Relaxed structures: Ba2CuBiO6

One point defect at a time was put into Ba2CuBiO6: O vacancy (site 1 of 2); Cu vacancy; Bi vacancy. The perfect cell has 40 atoms. Its lattice was held, and the atoms relaxed.

Ba2CuBiO6 (I4/mmm), relaxed in r2SCAN:
{"group": "I4/mmm", "cell": {"a": 5.698, "c": 8.742}, "sites": [["Ba", "4d", 0, 0.5, 0.25], ["Bi", "2a", 0, 0, 0], ["Cu", "2b", 0, 0, 0.5], ["O", "4e", 0, 0, 0.232], ["O", "8h", 0.2335, 0.2335, 0.5]]}

A neutral O vacancy (site 1 of 2) in Ba2CuBiO6 (I4/mmm), 40-atom cell, spin-polarized, relaxed in r2SCAN:
{"group": "I4mm", "cell": {"a": 8.059, "c": 17.483}, "sites": [["Ba", "8c", 0.2424, 0.2424, 0.3754], ["Ba", "8c", 0.2489, 0.2489, 0.1247], ["Bi", "2a", 0, 0, 0.5027], ["Bi", "2a", 0, 0, 0.9994], ["Bi", "4b", 0, 0.5, 0.2508], ["Cu", "2a", 0, 0, 0.2489], ["Cu", "2a", 0, 0, 0.7492], ["Cu", "4b", 0, 0.5, 0.4964], ["O", "2a", 0, 0, 0.1145], ["O", "2a", 0, 0, 0.3854], ["O", "2a", 0, 0, 0.6194], ["O", "4b", 0, 0.5, 0.1342], ["O", "4b", 0, 0.5, 0.3674], ["O", "8d", 0, 0.2316, 0.7586], ["O", "8d", 0, 0.2341, 0.2499], ["O", "8d", 0, 0.2648, 0.5022], ["O", "8d", 0, 0.2663, 0.9915]]}

A neutral O vacancy (site 1 of 2) in Ba2CuBiO6 (I4/mmm), 40-atom cell, spin-polarized, relaxed in PBEsol:
{"group": "I4mm", "cell": {"a": 8.133, "c": 16.615}, "sites": [["Ba", "8c", 0.2429, 0.2429, 0.3747], ["Ba", "8c", 0.2491, 0.2491, 0.6254], ["Bi", "2a", 0, 0, 0.0027], ["Bi", "2a", 0, 0, 0.5004], ["Bi", "4b", 0, 0.5, 0.2502], ["Cu", "2a", 0, 0, 0.2494], ["Cu", "2a", 0, 0, 0.7495], ["Cu", "4b", 0, 0.5, 0.4979], ["O", "2a", 0, 0, 0.1245], ["O", "2a", 0, 0, 0.3742], ["O", "2a", 0, 0, 0.6234], ["O", "4b", 0, 0.5, 0.124], ["O", "4b", 0, 0.5, 0.3755], ["O", "8d", 0, 0.2314, 0.7587], ["O", "8d", 0, 0.2378, 0.2491], ["O", "8d", 0, 0.262, 0.9934], ["O", "8d", 0, 0.2635, 0.5004]]}

A neutral Cu vacancy in Ba2CuBiO6 (I4/mmm), 40-atom cell, spin-polarized, relaxed in r2SCAN:
{"group": "I4/mmm", "cell": {"a": 8.059, "c": 17.483}, "sites": [["Ba", "16m", 0.2445, 0.2445, 0.3765], ["Bi", "4c", 0, 0.5, 0], ["Bi", "4e", 0, 0, 0.2466], ["Cu", "2a", 0, 0, 0], ["Cu", "4d", 0, 0.5, 0.25], ["O", "4e", 0, 0, 0.1315], ["O", "4e", 0, 0, 0.3607], ["O", "8g", 0, 0.5, 0.1226], ["O", "8i", 0, 0.2289, 0], ["O", "8j", 0, 0.2543, 0.5], ["O", "16n", 0, 0.266, 0.2489]]}

A neutral Cu vacancy in Ba2CuBiO6 (I4/mmm), 40-atom cell, spin-polarized, relaxed in PBEsol (doubtful):
{"group": "I4/mmm", "cell": {"a": 8.133, "c": 16.615}, "sites": [["Ba", "16m", 0.2444, 0.2444, 0.3765], ["Bi", "4c", 0, 0.5, 0], ["Bi", "4e", 0, 0, 0.2461], ["Cu", "2a", 0, 0, 0], ["Cu", "4d", 0, 0.5, 0.25], ["O", "4e", 0, 0, 0.122], ["O", "4e", 0, 0, 0.3673], ["O", "8g", 0, 0.5, 0.1305], ["O", "8i", 0, 0.234, 0], ["O", "8j", 0, 0.256, 0.5], ["O", "16n", 0, 0.2631, 0.248]]}

A neutral Bi vacancy in Ba2CuBiO6 (I4/mmm), 40-atom cell, spin-polarized, relaxed in r2SCAN:
{"group": "I4/mmm", "cell": {"a": 8.059, "c": 17.483}, "sites": [["Ba", "16m", 0.2411, 0.2411, 0.1212], ["Bi", "2b", 0, 0, 0.5], ["Bi", "4d", 0, 0.5, 0.25], ["Cu", "4c", 0, 0.5, 0], ["Cu", "4e", 0, 0, 0.2507], ["O", "4e", 0, 0, 0.1454], ["O", "4e", 0, 0, 0.3829], ["O", "8g", 0, 0.5, 0.1329], ["O", "8i", 0, 0.2793, 0], ["O", "8j", 0, 0.2655, 0.5], ["O", "16n", 0, 0.2357, 0.2558]]}

A neutral Bi vacancy in Ba2CuBiO6 (I4/mmm), 40-atom cell, spin-polarized, relaxed in PBEsol (doubtful):
{"group": "I4/mmm", "cell": {"a": 8.133, "c": 16.615}, "sites": [["Ba", "16m", 0.2384, 0.2384, 0.1202], ["Bi", "2b", 0, 0, 0.5], ["Bi", "4d", 0, 0.5, 0.25], ["Cu", "4c", 0, 0.5, 0], ["Cu", "4e", 0, 0, 0.2545], ["O", "4e", 0, 0, 0.1438], ["O", "4e", 0, 0, 0.3729], ["O", "8g", 0, 0.5, 0.1229], ["O", "8i", 0, 0.2778, 0], ["O", "8j", 0, 0.2603, 0.5], ["O", "16n", 0, 0.2391, 0.2526]]}
